Computed properties of InGa3Al4N2P6 (Cm)

InGa3Al4N2P6 was built from In2Al2NP3 (P3m1; itself made from InP by substitution) by replacing 75% of the In by Ga in an ordered pattern.

How was it computed?
We optimised the atoms and lattice with plane-wave r2SCAN in VASP, keeping the symmetry. For comparison we relaxed it with PBEsol (VASP) and the machine-learned potential MACE-MPA-0.

Computing times, on virtual CPUs of a shared Intel Xeon server
Method | k-points | One run
r2SCAN (VASP) | 6×6×6 | 4.5 min on 16 CPUs
PBEsol (VASP) | 6×6×6 | 3.6 min on 8 CPUs
HSE06 (VASP) | 3×3×3 | 13 min on 16 CPUs
MACE-MPA-0 | n/a | under 1 s on 1 CPU
One run is the wall time to compute the 16-atom cell from scratch, at fixed geometry with those k-points, plus any analysis of its bands, orbitals and charges, which differs between methods.

The formation energy's elemental references include orthorhombic P.

Where are the atoms?
The crystal is monoclinic (Cm). Its primitive cell in POSCAR format:
InGa3Al4N2P6
1.0
-3.7346 0 0
0 6.516 0.0048
1.8673 -3.267 -12.334
N Al P Ga In
2 4 6 3 1
Direct
0.9011 0.2363 0.8023
0.4069 0.7376 0.8138
0.1226 0.7919 0.2451
0.624 0.2865 0.2479
0.7547 0.088 0.5093
0.2528 0.5853 0.5057
0.2873 0.9509 0.5746
0.7878 0.4553 0.5756
0.0265 0.7103 0.0531
0.5292 0.1754 0.0584
0.6587 0.9906 0.3174
0.1567 0.492 0.3134
0.3825 0.0545 0.765
0.8839 0.5523 0.7678
0.4865 0.8188 0.973
0.9889 0.3242 0.9777

What does the calculation predict?
Formation energy (eV/atom): r2SCAN gives −0.403, PBEsol gives −0.285, MACE-MPA-0 gives −0.337
Volume per atom (Å³): r2SCAN gives 18.76, PBEsol gives 18.67, MACE-MPA-0 gives 19.15
Bulk modulus (GPa): MACE-MPA-0 gives 83

It has no band gap in r2SCAN.

What is known of its stability?
At 0 K, MACE-MPA-0 finds no imaginary vibration in a supercell of 64 atoms. Its r2SCAN energy of mixing from In2Al2NP3 and Ga2Al2NP3 in the P3m1 structure is +47 meV/atom.